Relaxed structures: TiNbC

In TiNbC, every Ti atom was replaced by Al, Zr or Hf. Each began in the structure of TiNbC, and the atoms and the lattice relaxed within its symmetry.

AlNbC (R3m), relaxed in PBEsol:
{"group": "R3m", "cell": {"a": 3.087, "c": 13.578}, "sites": [["Al", "3a", 0, 0, 0.7538], ["C", "3a", 0, 0, 0.4906], ["Nb", "3a", 0, 0, 0.2556]]}

ZrNbC (R3m), held on the lattice of TiNbC, relaxed in r2SCAN:
{"group": "R3m", "cell": {"a": 3.114, "c": 14.653}, "sites": [["C", "3a", 0, 0, 0.5043], ["Nb", "3a", 0, 0, 0.2476], ["Zr", "3a", 0, 0, 0.7481]]}

ZrNbC (R3m), held on the lattice of TiNbC, relaxed in PBEsol:
{"group": "R3m", "cell": {"a": 3.094, "c": 14.49}, "sites": [["C", "3a", 0, 0, 0.504], ["Nb", "3a", 0, 0, 0.248], ["Zr", "3a", 0, 0, 0.748]]}
